Relaxed structures: Cd3Hg2Zn2S7

The amount of P in Cd3Hg2Zn2S7 was varied, by putting it in place of one S atom (next to 3 Cd and 1 Hg) in cells of 56 and 14 atoms. In each cell the atoms and the lattice relaxed.

Cd3Hg2Zn2S7 (R3m), relaxed in PBEsol:
{"group": "R3m", "cell": {"a": 4.021, "c": 69.749}, "sites": [["Cd", "3a", 0, 0, 0.426], ["Cd", "3a", 0, 0, 0.5754], ["Cd", "3a", 0, 0, 0.71], ["Hg", "3a", 0, 0, 0.142], ["Hg", "3a", 0, 0, 0.8587], ["S", "3a", 0, 0, 0.1059], ["S", "3a", 0, 0, 0.2552], ["S", "3a", 0, 0, 0.39], ["S", "3a", 0, 0, 0.5395], ["S", "3a", 0, 0, 0.6739], ["S", "3a", 0, 0, 0.8227], ["S", "3a", 0, 0, 0.9644], ["Zn", "3a", 0, 0, 0.2884], ["Zn", "3a", 0, 0, 0.9977]]}

Cd3Hg2Zn2S7 (R3m), relaxed in r2SCAN+rVV10:
{"group": "R3m", "cell": {"a": 4.029, "c": 70.194}, "sites": [["Cd", "3a", 0, 0, 0.2902], ["Cd", "3a", 0, 0, 0.4246], ["Cd", "3a", 0, 0, 0.5741], ["Hg", "3a", 0, 0, 0.1414], ["Hg", "3a", 0, 0, 0.8581], ["S", "3a", 0, 0, 0.0355], ["S", "3a", 0, 0, 0.1772], ["S", "3a", 0, 0, 0.3262], ["S", "3a", 0, 0, 0.4604], ["S", "3a", 0, 0, 0.6099], ["S", "3a", 0, 0, 0.7445], ["S", "3a", 0, 0, 0.894], ["Zn", "3a", 0, 0, 0.0024], ["Zn", "3a", 0, 0, 0.7116]]}

Cd3Hg2Zn2S7 (R3m), relaxed in HSE06:
{"group": "R3m", "cell": {"a": 4.068, "c": 70.347}, "sites": [["Cd", "3a", 0, 0, 0.2897], ["Cd", "3a", 0, 0, 0.4248], ["Cd", "3a", 0, 0, 0.5737], ["Hg", "3a", 0, 0, 0.1413], ["Hg", "3a", 0, 0, 0.8578], ["S", "3a", 0, 0, 0.0356], ["S", "3a", 0, 0, 0.1774], ["S", "3a", 0, 0, 0.3258], ["S", "3a", 0, 0, 0.4609], ["S", "3a", 0, 0, 0.6097], ["S", "3a", 0, 0, 0.7452], ["S", "3a", 0, 0, 0.8939], ["Zn", "3a", 0, 0, 0.0023], ["Zn", "3a", 0, 0, 0.7119]]}

P substituting for S (next to 3 Cd and 1 Hg) in Cd3Hg2Zn2S7 (R3m), 3.57% P, spin-polarized, relaxed in r2SCAN:
56
Lattice="-8.0835 -0.0001 -0.0003 -4.0416 7.0006 -0.0003 -4.0427 2.3341 -23.5522" pbc="T T T"
S -6.064 3.501 -23.08
S -10.105 3.498 -23.034
S -12.128 7.002 -23.034
S -8.082 7.002 -23.034
Cd -6.063 3.501 -20.558
Cd -10.105 3.499 -20.489
Cd -12.128 7.002 -20.489
Cd -8.082 7.002 -20.489
S -12.145 4.656 -19.563
S -8.065 4.656 -19.563
S -10.105 8.19 -19.563
S -14.147 8.168 -19.516
Cd -12.127 4.666 -17.027
Cd -8.083 4.666 -17.027
Cd -14.147 8.168 -16.981
Cd -10.105 8.169 -17.027
P -10.105 5.834 -16.152
S -8.078 2.337 -16.035
S -4.049 2.338 -16.035
S -6.063 5.827 -16.035
Hg -10.105 5.834 -13.767
Hg -8.121 2.313 -13.491
Hg -4.005 2.312 -13.491
Hg -6.063 5.877 -13.491
S -6.063 3.501 -12.535
S -10.105 3.551 -12.494
S -12.082 6.976 -12.494
S -8.128 6.976 -12.494
Hg -10.105 3.507 -9.977
Hg -6.063 3.501 -10.027
Hg -12.12 6.998 -9.977
Hg -8.089 6.998 -9.977
S -6.063 1.179 -8.963
S -2.021 1.167 -8.966
S -8.074 4.661 -8.963
S -4.053 4.661 -8.963
Cd -6.063 1.171 -6.436
Cd -2.021 1.167 -6.436
Cd -8.08 4.665 -6.436
Cd -4.045 4.665 -6.436
S -8.084 2.333 -5.494
S -4.041 2.333 -5.494
S -10.105 5.834 -5.506
S -6.063 5.835 -5.494
Zn -8.083 2.334 -3.169
Zn -4.042 2.334 -3.169
Zn -10.104 5.834 -3.181
Zn -6.063 5.833 -3.169
S -10.104 3.504 -2.507
S -6.063 3.5 -2.496
S -12.122 6.999 -2.507
S -8.087 6.999 -2.507
Zn -10.104 3.508 -0.175
Zn -6.063 3.5 -0.162
Zn -12.118 6.996 -0.175
Zn -8.091 6.996 -0.175

P substituting for S (next to 3 Cd and 1 Hg) in Cd3Hg2Zn2S7 (R3m), 3.57% P, spin-polarized, relaxed in PBEsol:
56
Lattice="-8.0221 0 -0.0006 -4.011 6.9474 -0.0006 -4.0127 2.3167 -23.3233" pbc="T T T"
S -6.018 3.475 -22.854
S -10.029 3.472 -22.805
S -12.037 6.949 -22.806
S -8.022 6.949 -22.805
Cd -6.018 3.474 -20.352
Cd -10.029 3.473 -20.282
Cd -12.036 6.949 -20.283
Cd -8.022 6.949 -20.282
S -12.054 4.621 -19.37
S -8.004 4.621 -19.37
S -10.029 8.129 -19.37
S -14.04 8.106 -19.325
Cd -12.03 4.634 -16.858
Cd -8.027 4.634 -16.857
Cd -10.028 8.101 -16.858
Cd -14.04 8.106 -16.812
P -10.029 5.79 -15.984
S -8.015 2.321 -15.882
S -4.02 2.321 -15.881
S -6.017 5.781 -15.882
Hg -10.029 5.79 -13.605
Hg -8.055 2.298 -13.366
Hg -3.98 2.298 -13.365
Hg -6.017 5.826 -13.366
S -10.029 3.519 -12.378
S -6.018 3.474 -12.413
S -11.996 6.926 -12.378
S -8.061 6.926 -12.378
Hg -10.029 3.478 -9.882
Hg -6.018 3.474 -9.921
Hg -12.031 6.946 -9.882
Hg -8.026 6.946 -9.882
S -6.017 1.168 -8.887
S -2.006 1.158 -8.887
S -8.015 4.627 -8.887
S -4.02 4.627 -8.887
Cd -6.017 1.162 -6.381
Cd -2.006 1.158 -6.38
Cd -8.019 4.63 -6.381
Cd -4.015 4.63 -6.381
S -8.023 2.316 -5.452
S -4.011 2.316 -5.451
S -10.028 5.79 -5.464
S -6.017 5.79 -5.452
Zn -10.028 5.79 -3.151
Zn -8.022 2.316 -3.138
Zn -4.012 2.316 -3.137
Zn -6.017 5.789 -3.138
S -10.028 3.478 -2.486
S -6.017 3.474 -2.474
S -12.03 6.946 -2.486
S -8.026 6.946 -2.486
Zn -10.028 3.482 -0.164
Zn -6.017 3.474 -0.15
Zn -12.026 6.943 -0.164
Zn -8.03 6.943 -0.164

P substituting for S (next to 3 Cd and 1 Hg) in Cd3Hg2Zn2S7 (R3m), 3.57% P, spin-polarized, relaxed in r2SCAN+rVV10:
56
Lattice="-8.036 0 -0.0004 -4.018 6.9593 -0.0004 -4.0193 2.3205 -23.4777" pbc="T T T"
S -10.046 3.478 -22.961
S -6.028 3.48 -23.015
S -12.057 6.961 -22.962
S -8.035 6.961 -22.961
Cd -6.028 3.48 -20.506
Cd -10.046 3.478 -20.428
Cd -12.057 6.961 -20.428
Cd -8.035 6.961 -20.428
S -12.077 4.628 -19.501
S -8.016 4.628 -19.501
S -10.046 8.145 -19.501
S -14.064 8.12 -19.45
Cd -12.059 4.638 -16.979
Cd -8.032 4.638 -16.979
Cd -10.046 8.125 -16.979
Cd -14.064 8.12 -16.928
P -10.046 5.8 -16.107
S -8.03 2.324 -15.978
S -4.026 2.324 -15.978
S -6.028 5.792 -15.978
Hg -10.046 5.8 -13.731
Hg -8.079 2.296 -13.451
Hg -3.977 2.296 -13.45
Hg -6.028 5.849 -13.451
S -6.028 3.48 -12.501
S -10.046 3.537 -12.45
S -12.006 6.932 -12.45
S -8.086 6.932 -12.45
Hg -6.028 3.48 -10.013
Hg -10.046 3.489 -9.946
Hg -12.047 6.955 -9.947
Hg -8.044 6.956 -9.946
S -6.028 1.177 -8.931
S -2.01 1.16 -8.936
S -8.023 4.632 -8.931
S -4.033 4.632 -8.931
Cd -6.027 1.165 -6.417
Cd -2.009 1.16 -6.42
Cd -8.032 4.637 -6.418
Cd -4.023 4.637 -6.417
S -8.037 2.319 -5.47
S -4.017 2.319 -5.47
S -10.045 5.8 -5.486
S -6.027 5.801 -5.47
Zn -8.036 2.32 -3.154
Zn -4.018 2.32 -3.154
Zn -10.045 5.8 -3.17
Zn -6.027 5.799 -3.154
S -10.045 3.484 -2.498
S -6.027 3.48 -2.485
S -12.05 6.957 -2.498
S -8.04 6.957 -2.498
Zn -10.045 3.489 -0.174
Zn -6.027 3.48 -0.159
Zn -12.045 6.954 -0.174
Zn -8.044 6.954 -0.174

P substituting for S (next to 3 Cd and 1 Hg) in Cd3Hg2Zn2S7 (R3m), 14.3% P, spin-polarized, relaxed in r2SCAN:
14
Lattice="-4.0072 0 0 2.0036 -3.4703 0 0 -2.3135 23.8277" pbc="T T T"
S 0 -2.314 0.507
Cd 0 -2.314 3.04
S -2.003 -1.157 4.031
Cd -2.003 -1.157 6.561
P -2.003 -3.47 7.619
Hg -2.003 -3.47 10.044
S 0 -2.314 11.236
Hg -0.001 -2.313 13.718
S -0.001 -4.627 14.805
Cd 0 -4.627 17.324
S -2.004 -3.47 18.3
Zn -2.004 -3.47 20.621
S 0 -2.314 21.309
Zn 0 -2.314 23.637

P substituting for S (next to 3 Cd and 1 Hg) in Cd3Hg2Zn2S7 (R3m), 14.3% P, spin-polarized, relaxed in PBEsol:
14
Lattice="-3.9773 0 0 1.9886 -3.4444 0 -0.0001 -2.2962 23.6021" pbc="T T T"
S 0 -2.296 0.506
Cd 0 -2.296 3.018
S -1.988 -1.148 3.995
Cd -1.989 -1.148 6.502
P -1.989 -3.445 7.547
Hg -1.989 -3.444 9.961
S 0 -2.296 11.124
Hg -0.001 -2.296 13.59
S 0 -4.592 14.655
Cd 0 -4.592 17.152
S -1.989 -3.444 18.115
Zn -1.989 -3.444 20.425
S 0 -2.296 21.103
Zn 0 -2.296 23.422

P substituting for S (next to 3 Cd and 1 Hg) in Cd3Hg2Zn2S7 (R3m), 14.3% P, spin-polarized, relaxed in r2SCAN+rVV10:
14
Lattice="-3.9817 0 0 1.9908 -3.4483 0 0.0001 -2.299 23.7745" pbc="T T T"
S 0 -2.299 0.505
Cd -0.001 -2.299 3.026
S -1.991 -1.149 4.024
Cd -1.991 -1.149 6.54
P -1.991 -3.448 7.603
Hg -1.991 -3.448 10.019
S 0 -2.299 11.214
Hg 0.001 -2.299 13.682
S 0.001 -4.598 14.777
Cd 0 -4.598 17.282
S -1.991 -3.449 18.267
Zn -1.991 -3.448 20.578
S 0 -2.299 21.264
Zn 0 -2.299 23.585
